Trigonal Sc2Sn3N4 from first principles

Sc2Sn3N4 was derived from Sc2Zr3N4 (P-3m1) by replacing Zr by Sn.

How was it computed?
The geometry is from r2SCAN (VASP, 520 eV cutoff) under symmetry constraints. Values from PBEsol (VASP) and the machine-learned potential SevenNet-0 follow a separate relaxation.

Computing times, on virtual CPUs of a shared Intel Xeon server
Method | k-points | One run
r2SCAN (VASP) | 11×11×3 | 3.5 min on 2 CPUs
PBEsol (VASP) | 11×11×3 | 2.1 min on 1 CPU
rSCAN (VASP) | 11×11×3 | 3.8 min on 2 CPUs
HSE06 (VASP) | 10×10×4 | 48 min on 16 CPUs
SevenNet-0 | n/a | under 1 s on 1 CPU
One run is the wall time to compute the 9-atom cell from scratch, at fixed geometry with those k-points, plus any analysis of its bands, orbitals and charges, which differs between methods. HSE06 (VASP) takes its exact exchange from every second k-point along each axis.

A machine-learned potential finds that this structure, once disturbed, distorts and gains at least 107 meV per atom. Optical values are for the mean permittivity over polarisations, from direct transitions, broadened by 0.1 eV or more, and lack excitons, local fields and phonons. They have a k-mesh of their own (16×16×4), which can leave them a few per cent off. Free electrons have Gaussian fillings of 0.2 eV here, and an assumed damping of 0.1 eV. In tests on known metals, the reflectance of orange or red light was typically 5 points off, but up to 30 in coloured ones such as copper and gold. In tests on known crystals, the index and extinction at 193 nm were typically 0.1 off, and at times 0.6. The density of states is a broadened average over interpolated bands, and can be 20% or more from the value at the Fermi level itself.

Where are the atoms?
data_Sc2Sn3N4
_symmetry_space_group_name_H-M 'P-3m1'
_symmetry_Int_Tables_number 164
_cell_length_a 3.233
_cell_length_b 3.233
_cell_length_c 14.568
_cell_angle_alpha 90
_cell_angle_beta 90
_cell_angle_gamma 120
loop_
_atom_site_label
_atom_site_fract_x
_atom_site_fract_y
_atom_site_fract_z
N1 0 0 0.2588
N2 0.6667 0.3333 0.0837
Sc1 0.3333 0.6667 0.1908
Sn1 0 0 0
Sn2 0.6667 0.3333 0.3861

What does the calculation predict?
Formation energy (eV/atom): r2SCAN gives −0.681, PBEsol gives −0.692, SevenNet-0 gives −0.581
Volume per atom (Å³): r2SCAN gives 14.65, PBEsol gives 14.19, SevenNet-0 gives 15.09
Reflectance at 589 nm (%): r2SCAN gives 23.5, PBEsol gives 29.4
Refractive index at 589 nm: r2SCAN gives 2.43, PBEsol gives 3.04
Extinction coefficient at 193 nm: r2SCAN gives 2.08, PBEsol gives 2.19
Density of states at E_F (states/eV per atom): r2SCAN gives 0.12, PBEsol gives 0.14

It has no band gap in r2SCAN. It has none in HSE06 either.

What is known of its stability?
At 0 K, SevenNet-0 finds it unstable, with imaginary vibration at the zone centre (down to 69i cm⁻¹).